Monoclinic MoNbCN from first principles

This crystal was modelled from TiNbCN (P21/m; itself made from TiN by substitution) by replacing Ti by Mo.

How was it computed?
We optimised the atoms and lattice with plane-wave r2SCAN, keeping the symmetry. For comparison we relaxed it with the hybrid HSE06 and PBEsol.

Computing times, on virtual CPUs of a shared AMD EPYC server
Method | k-points | One run
r2SCAN | 8×13×8 | 1.8 min on 1 CPU
PBEsol | 8×13×8 | 60 s on 1 CPU
r2SCAN+D3(BJ)-ATM | 8×13×8 | 75 s on 1 CPU
HSE06 | 7×11×7 | 70 s on 6 CPUs
HISS | 7×11×7 | 73 s on 6 CPUs
One run is the wall time to compute the 8-atom cell from scratch, at fixed geometry with those k-points, plus any analysis of its bands, orbitals and charges, which differs between methods.

The formation energy's elemental references include diamond-cubic C. HSE06 tends to make a metal's bands too wide and its moments too large, so a GGA is often nearer to measurement. The density of states is a broadened average over interpolated bands, and can be 20% or more from the value at the Fermi level itself.

Where are the atoms?
The crystal is monoclinic (P21/m). Its primitive cell in POSCAR format:
MoNbCN
1.0
5.367 0 0.1256
0 3.1573 0
-1.6695 0 5.0905
C N Mo Nb
2 2 2 2
Direct
0.9798 0.75 0.7457
0.0202 0.25 0.2543
0.4933 0.25 0.7524
0.5067 0.75 0.2476
0.8002 0.75 0.0475
0.1998 0.25 0.9525
0.7528 0.25 0.4983
0.2472 0.75 0.5017

What is known of its stability?
At 0 K, PBEsol finds an imaginary vibration in a supercell of 128 atoms, which may only come from too few k-points.

What does the calculation predict?
Property | Method and value
Formation energy (eV/atom) | r2SCAN gives −0.540, HSE06 gives −0.466, PBEsol gives −0.542
Volume per atom (Å³) | r2SCAN gives 10.87, HSE06 gives 10.63, PBEsol gives 10.56
Bulk modulus (GPa) | PBEsol gives 271
Density of states at E_F (states/eV per atom) | r2SCAN gives 0.40, HSE06 gives 0.30, PBEsol gives 0.44
Shear modulus (GPa) | PBEsol gives 138
Debye temperature from elasticity (K) | PBEsol gives 611

It has no band gap in r2SCAN, and the states at the Fermi level are mainly Mo d and Nb d. It has none in HSE06 or HISS either.